Relaxed structures: NiSi

Films of NiSi with (001) faces were cut to different thicknesses. Each has the bulk's composition, and bare surfaces. The in-plane lattice was held at the bulk's, and all atoms relaxed.

The (001) surface of NiSi (Pnma), 5.5 Å film, relaxed in PBEsol (VASP):
8
Lattice="5.1169 0 0 0 3.3522 0 0 0 17.5503" pbc="T T F"
Si 4.178 2.514 6.844
Ni 2.719 0.838 7.164
Ni 0.094 0.838 7.821
Si 1.624 2.514 8.185
Si 3.493 0.838 9.365
Ni 5.023 2.514 9.729
Ni 2.398 2.514 10.386
Si 0.939 0.838 10.706

The (001) surface of NiSi (Pnma), 8.3 Å film, relaxed in PBEsol (VASP):
12
Lattice="5.1169 0 0 0 3.3522 0 0 0 20.3031" pbc="T T F"
Si 4.147 2.514 6.767
Ni 2.663 0.838 7.125
Ni 0.065 0.838 7.777
Si 1.623 2.514 8.255
Si 3.483 0.838 9.282
Ni 5.061 2.514 9.804
Ni 2.503 2.514 10.499
Si 0.925 0.838 11.021
Si 4.182 2.514 12.048
Ni 2.624 0.838 12.526
Ni 0.105 0.838 13.178
Si 1.588 2.514 13.536

The (001) surface of NiSi (Pnma), 11.0 Å film, relaxed in PBEsol (VASP):
16
Lattice="5.1169 0 0 0 3.3522 0 0 0 23.0559" pbc="T T F"
Si 4.162 2.514 6.742
Ni 2.676 0.838 7.122
Ni 0.075 0.838 7.776
Si 1.638 2.514 8.247
Si 3.492 0.838 9.275
Ni 5.076 2.514 9.808
Ni 2.51 2.514 10.492
Si 0.918 0.838 11.051
Si 4.199 2.514 12.005
Ni 2.607 0.838 12.564
Ni 0.041 0.838 13.248
Si 1.625 2.514 13.78
Si 3.479 0.838 14.809
Ni 5.042 2.514 15.28
Ni 2.441 2.514 15.934
Si 0.955 0.838 16.314

The (001) surface of NiSi (Pnma), 13.8 Å film, relaxed in PBEsol (VASP):
20
Lattice="5.1169 0 0 0 3.3522 0 0 0 25.8087" pbc="T T F"
Si 4.154 2.514 6.732
Ni 2.669 0.838 7.122
Ni 0.069 0.838 7.767
Si 1.631 2.514 8.243
Si 3.49 0.838 9.271
Ni 5.071 2.514 9.799
Ni 2.499 2.514 10.493
Si 0.907 0.838 11.046
Si 4.191 2.514 12
Ni 2.595 0.838 12.565
Ni 0.036 0.838 13.244
Si 1.633 2.514 13.808
Si 3.466 0.838 14.763
Ni 5.057 2.514 15.315
Ni 2.512 2.514 16.01
Si 0.932 0.838 16.537
Si 4.19 2.514 17.566
Ni 2.628 0.838 18.042
Ni 0.11 0.838 18.686
Si 1.595 2.514 19.076
